Relaxed structures: Mg2ZnSSe2

In Mg2ZnSSe2, one Zn atom in 8 was replaced by Cu, Cd or Hg. All runs used one cell of 48 atoms, in which the atoms and the lattice relaxed.

Mg2ZnSSe2 (Cmc21), relaxed in HSE06:
{"group": "Cmc2_1", "cell": {"a": 12.363, "b": 7.085, "c": 6.588}, "sites": [["Mg", "8b", 0.1598, 0.1743, 0.0005], ["S", "4a", 0, 0.3462, 0.8785], ["Se", "8b", 0.1601, 0.1745, 0.3916], ["Zn", "4a", 0, 0.3476, 0.5191]]}

Mg2ZnSSe2 (Cmc21), relaxed in PBEsol:
{"group": "Cmc2_1", "cell": {"a": 12.32, "b": 7.045, "c": 6.531}, "sites": [["Mg", "8b", 0.1596, 0.1746, 0.9993], ["S", "4a", 0, 0.3486, 0.8769], ["Se", "8b", 0.1588, 0.1763, 0.3933], ["Zn", "4a", 0, 0.3491, 0.5197]]}

Mg2ZnSSe2 (Cmc21), relaxed in r2SCAN+rVV10:
{"group": "Cmc2_1", "cell": {"a": 12.297, "b": 7.036, "c": 6.552}, "sites": [["Mg", "8b", 0.1598, 0.1742, 0.0004], ["S", "4a", 0, 0.3471, 0.8774], ["Se", "8b", 0.1595, 0.1756, 0.392], ["Zn", "4a", 0, 0.3485, 0.5196]]}

Cu substituting for Zn in Mg2ZnSSe2 (Cmc21), 1 in 8, spin-polarized, relaxed in HSE06:
48
Lattice="0 7.1035 6.6008 0 -7.1062 6.6038 12.2799 0 0" pbc="T T T"
S 6.14 -1.08 2.492
S 0 2.453 2.508
Se 1.973 -1.229 2.588
Se 10.307 -1.229 2.588
Se 4.269 2.339 2.562
Se 8.011 2.339 2.562
Mg 4.196 -2.31 3.306
Mg 8.084 -2.31 3.306
Mg 2.001 1.238 3.305
Mg 10.279 1.238 3.305
Zn 0 -2.466 3.43
Cu 6.14 1.084 3.435
S 6.14 -6.045 5.782
S 0 -2.469 5.801
S 6.14 1.074 5.796
S 0 4.636 5.8
Se 1.969 -5.876 5.9
Se 10.311 -5.876 5.9
Se 4.176 -2.322 5.883
Se 8.104 -2.322 5.883
Se 1.975 1.234 5.879
Se 10.305 1.234 5.879
Se 4.172 4.773 5.885
Se 8.108 4.773 5.885
Mg 4.2 -4.792 6.578
Mg 8.08 -4.792 6.578
Mg 1.966 -1.238 6.604
Mg 10.314 -1.238 6.604
Mg 4.196 2.305 6.618
Mg 8.083 2.305 6.618
Mg 1.965 5.86 6.613
Mg 10.314 5.86 6.613
Zn 0 -4.634 6.74
Zn 6.14 -1.071 6.725
Zn 0 2.465 6.725
Zn 6.14 6.003 6.746
S 6.14 -1.074 9.094
S 0 2.464 9.099
Se 1.968 -1.242 9.186
Se 10.311 -1.242 9.186
Se 4.165 2.321 9.194
Se 8.115 2.321 9.194
Mg 4.195 -2.298 9.92
Mg 8.085 -2.298 9.92
Mg 1.96 1.232 9.919
Mg 10.32 1.232 9.919
Zn 0 -2.478 10.035
Zn 6.14 1.088 10.02

Cu substituting for Zn in Mg2ZnSSe2 (Cmc21), 1 in 8, spin-polarized, relaxed in PBEsol:
48
Lattice="0 7.0479 6.5271 0 -7.0511 6.5306 12.2734 0 0" pbc="T T T"
S 6.137 -1.023 2.457
S 0 2.456 2.463
Se 1.953 -1.237 2.569
Se 10.32 -1.237 2.569
Se 4.25 2.272 2.579
Se 8.023 2.272 2.579
Mg 4.198 -2.277 3.258
Mg 8.075 -2.277 3.258
Mg 1.984 1.237 3.256
Mg 10.289 1.237 3.256
Zn 0 -2.458 3.393
Cu 6.137 1.028 3.427
S 6.137 -5.998 5.719
S 0 -2.463 5.725
S 6.137 1.049 5.696
S 0 4.587 5.723
Se 1.953 -5.811 5.84
Se 10.32 -5.811 5.84
Se 4.194 -2.293 5.834
Se 8.08 -2.293 5.834
Se 1.952 1.239 5.828
Se 10.321 1.239 5.828
Se 4.19 4.757 5.827
Se 8.084 4.757 5.827
Mg 4.19 -4.761 6.538
Mg 8.083 -4.761 6.538
Mg 1.963 -1.232 6.52
Mg 10.311 -1.232 6.52
Mg 4.195 2.283 6.516
Mg 8.078 2.283 6.516
Mg 1.961 5.814 6.525
Mg 10.312 5.814 6.525
Zn 0 -4.59 6.662
Zn 6.137 -1.05 6.656
Zn 0 2.458 6.655
Zn 6.137 5.977 6.667
S 6.137 -1.057 8.987
S 0 2.459 8.989
Se 1.951 -1.242 9.095
Se 10.322 -1.242 9.095
Se 4.19 2.294 9.092
Se 8.083 2.294 9.092
Mg 4.186 -2.303 9.784
Mg 8.087 -2.303 9.784
Mg 1.964 1.232 9.791
Mg 10.31 1.232 9.791
Zn 0 -2.463 9.921
Zn 6.137 1.071 9.919

Cu substituting for Zn in Mg2ZnSSe2 (Cmc21), 1 in 8, spin-polarized, relaxed in r2SCAN:
48
Lattice="0 7.0779 6.5874 0 -7.0812 6.591 12.2497 0 0" pbc="T T T"
S 6.125 -1.057 2.479
S 0 2.45 2.495
Se 1.962 -1.233 2.584
Se 10.288 -1.233 2.584
Se 4.262 2.321 2.56
Se 7.988 2.321 2.56
Mg 4.189 -2.3 3.3
Mg 8.06 -2.3 3.3
Mg 1.997 1.231 3.3
Mg 10.252 1.231 3.3
Zn 0 -2.464 3.425
Cu 6.125 1.059 3.441
S 6.125 -6.028 5.764
S 0 -2.467 5.782
S 6.125 1.063 5.766
S 0 4.613 5.78
Se 1.958 -5.848 5.891
Se 10.291 -5.848 5.891
Se 4.174 -2.307 5.873
Se 8.076 -2.307 5.873
Se 1.964 1.236 5.871
Se 10.285 1.236 5.871
Se 4.169 4.763 5.874
Se 8.081 4.763 5.874
Mg 4.19 -4.773 6.57
Mg 8.059 -4.773 6.57
Mg 1.962 -1.234 6.591
Mg 10.288 -1.234 6.591
Mg 4.189 2.298 6.603
Mg 8.061 2.298 6.603
Mg 1.961 5.839 6.601
Mg 10.288 5.839 6.601
Zn 0 -4.613 6.728
Zn 6.125 -1.057 6.714
Zn 0 2.461 6.713
Zn 6.125 5.99 6.735
S 6.125 -1.063 9.068
S 0 2.46 9.073
Se 1.957 -1.246 9.17
Se 10.292 -1.246 9.17
Se 4.163 2.307 9.175
Se 8.086 2.307 9.175
Mg 4.187 -2.295 9.9
Mg 8.063 -2.295 9.9
Mg 1.957 1.227 9.9
Mg 10.293 1.227 9.9
Zn 0 -2.476 10.017
Zn 6.125 1.079 10.002

Cu substituting for Zn in Mg2ZnSSe2 (Cmc21), 1 in 8, spin-polarized, relaxed in r2SCAN+rVV10:
48
Lattice="0 7.053 6.5638 0 -7.0572 6.5683 12.2072 0 0" pbc="T T T"
S 6.104 -1.051 2.47
S 0 2.442 2.487
Se 1.954 -1.23 2.576
Se 10.253 -1.23 2.576
Se 4.252 2.311 2.55
Se 7.955 2.311 2.55
Mg 4.175 -2.292 3.287
Mg 8.032 -2.292 3.287
Mg 1.993 1.228 3.286
Mg 10.214 1.228 3.286
Zn 0 -2.457 3.416
Cu 6.104 1.051 3.435
S 6.104 -6.009 5.743
S 6.104 1.058 5.746
S 0 -2.459 5.762
Se 1.956 1.233 5.849
Se 10.251 1.233 5.849
S 0 4.596 5.76
Se 1.95 -5.827 5.872
Se 10.257 -5.827 5.872
Se 4.16 -2.298 5.852
Se 8.047 -2.298 5.852
Se 4.156 4.747 5.853
Se 8.052 4.747 5.853
Mg 4.176 -4.757 6.546
Mg 8.031 -4.757 6.546
Mg 1.955 -1.228 6.567
Mg 10.252 -1.228 6.567
Mg 4.174 2.29 6.579
Mg 8.033 2.29 6.579
Mg 1.954 5.819 6.577
Mg 10.253 5.819 6.577
Zn 0 -4.595 6.708
Zn 6.104 -1.054 6.693
Zn 0 2.454 6.691
Zn 6.104 5.97 6.713
S 6.104 -1.06 9.037
S 0 2.451 9.041
Se 1.949 -1.244 9.137
Se 10.258 -1.244 9.137
Se 4.149 2.298 9.143
Se 8.058 2.298 9.143
Mg 4.172 -2.289 9.864
Mg 8.035 -2.289 9.864
Mg 1.95 1.221 9.865
Mg 10.258 1.221 9.865
Zn 0 -2.47 9.984
Zn 6.104 1.074 9.968

Cd substituting for Zn in Mg2ZnSSe2 (Cmc21), 1 in 8, relaxed in HSE06:
48
Lattice="0 7.1089 6.6214 0 -7.1035 6.6156 12.3895 0 0" pbc="T T T"
S 6.195 -1.232 2.442
Se 4.095 2.388 2.523
Se 8.294 2.388 2.523
S 0 2.471 2.499
Se 1.983 -1.235 2.59
Se 10.406 -1.235 2.59
Mg 4.199 -2.34 3.314
Mg 8.191 -2.34 3.314
Mg 1.954 1.241 3.317
Mg 10.436 1.241 3.317
Zn 0 -2.462 3.431
Cd 6.195 1.097 3.435
S 6.195 -6.022 5.824
S 0 -2.459 5.806
S 0 4.647 5.81
Se 1.968 -5.872 5.89
Se 10.421 -5.872 5.89
Se 4.215 -2.292 5.892
Se 8.174 -2.292 5.892
Se 1.983 1.241 5.899
Se 10.406 1.241 5.899
Se 4.192 4.781 5.893
Se 8.197 4.781 5.893
S 6.195 1.111 5.972
Mg 4.198 -4.78 6.571
Mg 8.191 -4.78 6.571
Mg 1.976 -1.236 6.618
Mg 10.413 -1.236 6.618
Mg 1.974 5.87 6.627
Mg 10.416 5.87 6.627
Zn 0 -4.631 6.743
Mg 4.191 2.324 6.677
Mg 8.198 2.324 6.677
Zn 0 2.472 6.736
Zn 6.195 5.989 6.707
Zn 6.195 -1.092 6.79
S 0 2.481 9.111
Se 1.963 -1.217 9.198
Se 10.426 -1.217 9.198
S 6.195 -1.106 9.157
Se 4.193 2.294 9.251
Se 8.196 2.294 9.251
Mg 4.182 -2.284 9.932
Mg 8.207 -2.284 9.932
Mg 1.952 1.241 9.937
Mg 10.438 1.241 9.937
Zn 0 -2.464 10.051
Zn 6.195 1.074 10.068

Cd substituting for Zn in Mg2ZnSSe2 (Cmc21), 1 in 8, relaxed in PBEsol:
48
Lattice="0 7.0685 6.5664 0 -7.0633 6.5608 12.3458 0 0" pbc="T T T"
S 6.173 -1.213 2.407
Se 4.091 2.364 2.504
Se 8.255 2.364 2.504
S 0 2.475 2.467
Se 1.959 -1.24 2.579
Se 10.387 -1.24 2.579
Mg 4.185 -2.322 3.281
Mg 8.16 -2.322 3.281
Mg 1.943 1.235 3.285
Mg 10.402 1.235 3.285
Zn 0 -2.459 3.407
Cd 6.173 1.084 3.411
S 0 -2.464 5.746
S 0 4.603 5.75
S 6.173 -6.008 5.764
Se 1.943 -5.827 5.851
Se 10.403 -5.827 5.851
Se 4.217 -2.264 5.854
Se 8.128 -2.264 5.854
S 6.173 1.091 5.92
Se 1.96 1.246 5.862
Se 10.386 1.246 5.862
Se 4.192 4.765 5.853
Se 8.154 4.765 5.853
Mg 4.186 -4.755 6.5
Mg 8.16 -4.755 6.5
Mg 1.966 -1.233 6.557
Mg 10.38 -1.233 6.557
Mg 4.177 2.31 6.621
Mg 8.169 2.31 6.621
Mg 1.964 5.834 6.566
Mg 10.382 5.834 6.566
Zn 0 -4.594 6.692
Zn 6.173 -1.076 6.74
Zn 0 2.468 6.683
Zn 6.173 5.963 6.651
S 0 2.486 9.022
Se 1.938 -1.223 9.131
Se 10.407 -1.223 9.131
S 6.173 -1.084 9.072
Se 4.194 2.267 9.191
Se 8.152 2.267 9.191
Mg 4.168 -2.269 9.843
Mg 8.177 -2.269 9.843
Mg 1.939 1.236 9.848
Mg 10.407 1.236 9.848
Zn 0 -2.461 9.972
Zn 6.173 1.056 9.99

Cd substituting for Zn in Mg2ZnSSe2 (Cmc21), 1 in 8, relaxed in r2SCAN:
48
Lattice="0 7.0867 6.6109 0 -7.0803 6.604 12.363 0 0" pbc="T T T"
S 6.181 -1.233 2.425
Se 4.087 2.378 2.517
Se 8.276 2.378 2.517
S 0 2.471 2.487
Se 1.972 -1.236 2.587
Se 10.391 -1.236 2.587
Mg 4.188 -2.333 3.309
Mg 8.175 -2.333 3.309
Mg 1.948 1.237 3.313
Mg 10.415 1.237 3.313
Zn 0 -2.458 3.426
Cd 6.181 1.087 3.434
S 6.181 -6.01 5.807
S 0 -2.458 5.787
S 0 4.626 5.792
Se 1.956 -5.847 5.881
Se 10.407 -5.847 5.881
Se 4.213 -2.276 5.884
Se 8.15 -2.276 5.884
Se 1.972 1.244 5.892
Se 10.391 1.244 5.892
Se 4.189 4.771 5.884
Se 8.174 4.771 5.884
S 6.181 1.103 5.968
Mg 4.189 -4.763 6.558
Mg 8.174 -4.763 6.558
Mg 1.972 -1.232 6.608
Mg 10.391 -1.232 6.608
Mg 1.969 5.852 6.617
Mg 10.394 5.852 6.617
Zn 0 -4.61 6.733
Mg 4.18 2.319 6.671
Mg 8.183 2.319 6.671
Zn 0 2.47 6.725
Zn 6.181 5.973 6.694
Zn 6.181 -1.085 6.783
S 6.181 -1.096 9.136
S 0 2.482 9.087
Se 1.951 -1.217 9.184
Se 10.412 -1.217 9.184
Se 4.19 2.28 9.241
Se 8.173 2.28 9.241
Mg 4.172 -2.276 9.916
Mg 8.191 -2.276 9.916
Mg 1.946 1.238 9.922
Mg 10.417 1.238 9.922
Zn 0 -2.46 10.035
Zn 6.181 1.066 10.054

Cd substituting for Zn in Mg2ZnSSe2 (Cmc21), 1 in 8, relaxed in r2SCAN+rVV10:
48
Lattice="0 7.0609 6.5878 0 -7.0542 6.5806 12.3237 0 0" pbc="T T T"
S 6.162 -1.229 2.415
Se 4.075 2.367 2.507
Se 8.248 2.367 2.507
S 0 2.461 2.479
Se 1.965 -1.234 2.578
Se 10.359 -1.234 2.578
Mg 4.175 -2.325 3.297
Mg 8.149 -2.325 3.297
Mg 1.943 1.231 3.3
Mg 10.381 1.231 3.3
Zn 0 -2.451 3.417
Cd 6.162 1.081 3.426
S 6.162 -5.987 5.786
S 0 -2.449 5.767
S 0 4.609 5.772
Se 1.948 -5.823 5.86
Se 10.375 -5.823 5.86
Se 4.202 -2.265 5.863
Se 8.122 -2.265 5.863
S 6.162 1.1 5.949
Se 1.965 1.241 5.871
Se 10.359 1.241 5.871
Se 4.176 4.756 5.863
Se 8.147 4.756 5.863
Mg 4.175 -4.745 6.531
Mg 8.148 -4.745 6.531
Mg 1.966 -1.227 6.584
Mg 10.358 -1.227 6.584
Mg 4.166 2.312 6.647
Mg 8.158 2.312 6.647
Mg 1.963 5.832 6.593
Mg 10.361 5.832 6.593
Zn 0 -4.592 6.712
Zn 0 2.463 6.703
Zn 6.162 5.953 6.671
Zn 6.162 -1.08 6.763
S 6.162 -1.093 9.106
S 0 2.474 9.054
Se 1.943 -1.215 9.151
Se 10.381 -1.215 9.151
Se 4.177 2.269 9.21
Se 8.146 2.269 9.21
Mg 4.158 -2.268 9.88
Mg 8.166 -2.268 9.88
Mg 1.939 1.233 9.886
Mg 10.385 1.233 9.886
Zn 0 -2.453 10.002
Zn 6.162 1.061 10.02

Hg substituting for Zn in Mg2ZnSSe2 (Cmc21), 1 in 8, relaxed in HSE06:
48
Lattice="0 7.1072 6.6256 0 -7.1032 6.6213 12.39 0 0" pbc="T T T"
S 6.195 -1.238 2.436
Se 4.084 2.393 2.514
Se 8.306 2.393 2.514
S 0 2.469 2.501
Se 1.982 -1.236 2.59
Se 10.408 -1.236 2.59
Mg 4.199 -2.333 3.318
Mg 8.191 -2.333 3.318
Mg 1.953 1.237 3.322
Mg 10.437 1.237 3.322
Zn 0 -2.464 3.435
Hg 6.195 1.106 3.454
S 6.195 -6.023 5.822
S 0 -2.461 5.81
S 0 4.644 5.813
Se 1.967 -5.873 5.893
Se 10.423 -5.873 5.893
Se 4.215 -2.293 5.896
Se 8.175 -2.293 5.896
Se 1.983 1.239 5.904
Se 10.407 1.239 5.904
Se 4.191 4.779 5.896
Se 8.199 4.779 5.896
S 6.195 1.11 6
Mg 4.2 -4.782 6.568
Mg 8.19 -4.782 6.568
Mg 1.976 -1.238 6.625
Mg 10.414 -1.238 6.625
Mg 1.973 5.868 6.632
Mg 10.417 5.868 6.632
Zn 0 -4.632 6.749
Mg 4.187 2.326 6.686
Mg 8.203 2.326 6.686
Zn 0 2.47 6.741
Zn 6.195 5.989 6.707
Zn 6.195 -1.1 6.798
S 0 2.479 9.116
Se 1.963 -1.219 9.204
Se 10.427 -1.219 9.204
S 6.195 -1.107 9.165
Se 4.192 2.296 9.26
Se 8.198 2.296 9.26
Mg 4.183 -2.283 9.943
Mg 8.207 -2.283 9.943
Mg 1.951 1.24 9.944
Mg 10.439 1.24 9.944
Zn 0 -2.466 10.059
Zn 6.195 1.075 10.071

Hg substituting for Zn in Mg2ZnSSe2 (Cmc21), 1 in 8, relaxed in PBEsol:
48
Lattice="0 7.0667 6.5725 0 -7.0629 6.5684 12.3464 0 0" pbc="T T T"
S 6.173 -1.223 2.397
Se 4.079 2.371 2.493
Se 8.268 2.371 2.493
S 0 2.473 2.468
Se 1.957 -1.241 2.58
Se 10.389 -1.241 2.58
Mg 4.185 -2.315 3.287
Mg 8.161 -2.315 3.287
Mg 1.942 1.232 3.29
Mg 10.404 1.232 3.29
Zn 0 -2.46 3.411
Hg 6.173 1.087 3.439
S 6.173 -6.009 5.763
S 0 -2.465 5.751
S 0 4.6 5.753
Se 1.941 -5.828 5.855
Se 10.405 -5.828 5.855
Se 4.218 -2.263 5.859
Se 8.129 -2.263 5.859
Se 1.96 1.243 5.868
Se 10.387 1.243 5.868
Se 4.19 4.763 5.857
Se 8.156 4.763 5.857
S 6.173 1.091 5.96
Mg 4.187 -4.757 6.497
Mg 8.159 -4.757 6.497
Mg 1.966 -1.235 6.565
Mg 10.38 -1.235 6.565
Mg 4.17 2.313 6.634
Mg 8.176 2.313 6.634
Mg 1.962 5.833 6.572
Mg 10.384 5.833 6.572
Zn 6.173 5.962 6.65
Zn 0 -4.595 6.7
Zn 0 2.467 6.688
Zn 6.173 -1.086 6.754
S 0 2.484 9.028
Se 1.938 -1.224 9.14
Se 10.408 -1.224 9.14
S 6.173 -1.087 9.085
Se 4.192 2.27 9.204
Se 8.154 2.27 9.204
Mg 4.168 -2.269 9.857
Mg 8.178 -2.269 9.857
Mg 1.938 1.234 9.858
Mg 10.408 1.234 9.858
Zn 0 -2.463 9.982
Zn 6.173 1.056 9.995

Hg substituting for Zn in Mg2ZnSSe2 (Cmc21), 1 in 8, relaxed in r2SCAN:
48
Lattice="0 7.0852 6.6168 0 -7.0801 6.6112 12.3635 0 0" pbc="T T T"
S 6.182 -1.243 2.415
Se 4.074 2.385 2.506
Se 8.289 2.385 2.506
S 0 2.469 2.488
Se 1.971 -1.237 2.587
Se 10.393 -1.237 2.587
Mg 4.188 -2.326 3.315
Mg 8.176 -2.326 3.315
Mg 1.947 1.234 3.318
Mg 10.416 1.234 3.318
Zn 0 -2.46 3.43
Hg 6.182 1.09 3.465
S 6.182 -6.011 5.806
S 0 -2.459 5.792
S 0 4.624 5.795
Se 1.955 -5.848 5.885
Se 10.409 -5.848 5.885
Se 4.214 -2.277 5.888
Se 8.15 -2.277 5.888
Se 1.972 1.241 5.897
Se 10.392 1.241 5.897
Se 4.187 4.769 5.887
Se 8.176 4.769 5.887
S 6.182 1.103 6.009
Mg 4.19 -4.766 6.555
Mg 8.173 -4.766 6.555
Mg 1.972 -1.234 6.616
Mg 10.392 -1.234 6.616
Mg 1.968 5.851 6.622
Mg 10.395 5.851 6.622
Zn 0 -4.611 6.74
Mg 4.173 2.322 6.683
Mg 8.191 2.322 6.683
Zn 0 2.469 6.731
Zn 6.182 5.973 6.693
Zn 6.182 -1.095 6.796
S 6.182 -1.098 9.148
S 0 2.48 9.093
Se 1.951 -1.218 9.192
Se 10.413 -1.218 9.192
Se 4.188 2.283 9.253
Se 8.176 2.283 9.253
Mg 4.172 -2.275 9.929
Mg 8.192 -2.275 9.929
Mg 1.944 1.237 9.931
Mg 10.419 1.237 9.931
Zn 0 -2.462 10.044
Zn 6.182 1.067 10.059

Hg substituting for Zn in Mg2ZnSSe2 (Cmc21), 1 in 8, relaxed in r2SCAN+rVV10:
48
Lattice="0 7.0587 6.5937 0 -7.0534 6.588 12.3234 0 0" pbc="T T T"
S 6.162 -1.238 2.405
Se 4.064 2.372 2.496
Se 8.259 2.372 2.496
S 0 2.459 2.48
Se 1.963 -1.234 2.578
Se 10.361 -1.234 2.578
Mg 4.174 -2.317 3.302
Mg 8.149 -2.317 3.302
Mg 1.942 1.228 3.305
Mg 10.381 1.228 3.305
Zn 0 -2.452 3.42
Hg 6.162 1.082 3.46
S 6.162 -5.988 5.785
S 0 -2.449 5.772
S 0 4.607 5.775
Se 1.947 -5.823 5.864
Se 10.377 -5.823 5.864
Se 4.202 -2.264 5.867
Se 8.122 -2.264 5.867
Se 1.964 1.238 5.875
Se 10.359 1.238 5.875
Se 4.175 4.754 5.866
Se 8.149 4.754 5.866
S 6.162 1.1 5.992
Mg 4.177 -4.747 6.529
Mg 8.146 -4.747 6.529
Mg 1.966 -1.229 6.592
Mg 10.358 -1.229 6.592
Mg 1.962 5.83 6.598
Mg 10.361 5.83 6.598
Zn 0 -4.592 6.72
Mg 4.157 2.315 6.66
Mg 8.166 2.315 6.66
Zn 0 2.461 6.708
Zn 6.162 5.953 6.67
Zn 6.162 -1.09 6.776
S 6.162 -1.095 9.118
S 0 2.472 9.06
Se 1.943 -1.216 9.159
Se 10.38 -1.216 9.159
Se 4.175 2.272 9.222
Se 8.148 2.272 9.222
Mg 4.158 -2.268 9.893
Mg 8.166 -2.268 9.893
Mg 1.937 1.231 9.896
Mg 10.386 1.231 9.896
Zn 0 -2.455 10.011
Zn 6.162 1.061 10.025
